Sc2Y3In3O12 (R3)

This crystal was derived from ScIn3O6 (R3; itself made from In2O3 by substitution) by replacing 50% of the In by Al in an ordered pattern, then replacing Al by Y.

VASP relaxed the cell in PBEsol, with PBE PAW potentials (O, Sc_sv, Y_sv, In_d), a 520 eV cutoff, Gaussian smearing of 0.02 eV. That geometry also served for LAK (VASP). A copy was also relaxed with the machine-learned potential MACE-MPA-0.

Computing times, on virtual CPUs of a shared server
Method | k-points | One run
PBEsol (VASP) | 5×5×5 | 3.7 min on 4 CPUs
LAK (VASP) | 5×5×5 | 6.2 min on 8 CPUs
MACE-MPA-0 | n/a | 1 s on 1 CPU
One run is the wall time to compute the 20-atom cell from scratch, at fixed geometry with those k-points, plus any analysis of its bands, orbitals and charges, which differs between methods.

data_Sc2Y3In3O12
_symmetry_space_group_name_H-M 'R3'
_symmetry_Int_Tables_number 146
_cell_length_a 5.546
_cell_length_b 5.546
_cell_length_c 29.228
_cell_angle_alpha 90
_cell_angle_beta 90
_cell_angle_gamma 120
loop_
_atom_site_label
_atom_site_fract_x
_atom_site_fract_y
_atom_site_fract_z
O1 0.3679 0.0561 0.2101
O2 0.0359 0.375 0.0431
O3 0.0219 0.6379 0.292
O4 0.2823 0.3128 0.1251
Sc1 0 0 0.4265
Sc2 0 0 0.9278
Y1 0 0 0.3183
Y2 0 0 0.8193
In1 0 0 0.1776
In2 0 0 0.6786
In3 0 0 0.0713
Y3 0 0 0.5697

At 0 K, MACE-MPA-0 finds no imaginary vibration in a supercell of 80 atoms.

Property | PBEsol | MACE-MPA-0 | LAK
Band gap (eV) | 2.99 | n/a | 3.91
Formation energy (eV/atom) | −2.886 | −2.927 | n/a
Volume per atom (Å³) | 12.97 | 13.52 | n/a
Bulk modulus (GPa) | n/a | 148 | n/a
Harmonic-mean electron mass (m_e) | 0.392 | n/a | 0.432

In PBEsol the gap is indirect; the valence edge is mainly O p.